Relaxed structures: PbSn4S2Te3

In PbSn4S2Te3, every Pb atom was replaced by Ge or Cd. Each began in the structure of PbSn4S2Te3, and the atoms and the lattice relaxed within its symmetry.

PbSn4S2Te3 (I4mm), unstable to distortion according to a learned potential, relaxed in PBEsol (VASP):
{"group": "I4mm", "cell": {"a": 4.346, "c": 30.739}, "sites": [["Pb", "2a", 0, 0, 0.9883], ["S", "2a", 0, 0, 0.3056], ["S", "2a", 0, 0, 0.8956], ["Sn", "2a", 0, 0, 0.2022], ["Sn", "2a", 0, 0, 0.3916], ["Sn", "2a", 0, 0, 0.601], ["Sn", "2a", 0, 0, 0.8054], ["Te", "2a", 0, 0, 0.1031], ["Te", "2a", 0, 0, 0.5031], ["Te", "2a", 0, 0, 0.7042]]}

GeSn4S2Te3 (I4mm), unstable to distortion according to a learned potential, relaxed in PBEsol (VASP):
{"group": "I4mm", "cell": {"a": 4.269, "c": 30.102}, "sites": [["Ge", "2a", 0, 0, 0.9874], ["S", "2a", 0, 0, 0.3038], ["S", "2a", 0, 0, 0.905], ["Sn", "2a", 0, 0, 0.2031], ["Sn", "2a", 0, 0, 0.3949], ["Sn", "2a", 0, 0, 0.5974], ["Sn", "2a", 0, 0, 0.8046], ["Te", "2a", 0, 0, 0.101], ["Te", "2a", 0, 0, 0.498], ["Te", "2a", 0, 0, 0.7049]]}

CdSn4S2Te3 (I4mm), unstable to distortion according to a learned potential, relaxed in PBEsol (VASP):
{"group": "I4mm", "cell": {"a": 4.258, "c": 30.515}, "sites": [["Cd", "2a", 0, 0, 0.9869], ["S", "2a", 0, 0, 0.3059], ["S", "2a", 0, 0, 0.8987], ["Sn", "2a", 0, 0, 0.2026], ["Sn", "2a", 0, 0, 0.3945], ["Sn", "2a", 0, 0, 0.5991], ["Sn", "2a", 0, 0, 0.806], ["Te", "2a", 0, 0, 0.1023], ["Te", "2a", 0, 0, 0.5003], ["Te", "2a", 0, 0, 0.7037]]}

CdSn4S2Te3 (I4mm), held on the lattice of PbSn4S2Te3, relaxed in r2SCAN (VASP):
{"group": "I4mm", "cell": {"a": 4.397, "c": 31.638}, "sites": [["Cd", "2a", 0, 0, 0.9832], ["S", "2a", 0, 0, 0.3109], ["S", "2a", 0, 0, 0.8984], ["Sn", "2a", 0, 0, 0.1982], ["Sn", "2a", 0, 0, 0.3933], ["Sn", "2a", 0, 0, 0.5972], ["Sn", "2a", 0, 0, 0.807], ["Te", "2a", 0, 0, 0.1036], ["Te", "2a", 0, 0, 0.5018], ["Te", "2a", 0, 0, 0.7064]]}

CdSn4S2Te3 (I4mm), held on the lattice of PbSn4S2Te3, relaxed in PBEsol (VASP):
{"group": "I4mm", "cell": {"a": 4.347, "c": 30.731}, "sites": [["Cd", "2a", 0, 0, 0.9863], ["S", "2a", 0, 0, 0.307], ["S", "2a", 0, 0, 0.8988], ["Sn", "2a", 0, 0, 0.2014], ["Sn", "2a", 0, 0, 0.394], ["Sn", "2a", 0, 0, 0.5988], ["Sn", "2a", 0, 0, 0.8067], ["Te", "2a", 0, 0, 0.1022], ["Te", "2a", 0, 0, 0.5003], ["Te", "2a", 0, 0, 0.7043]]}
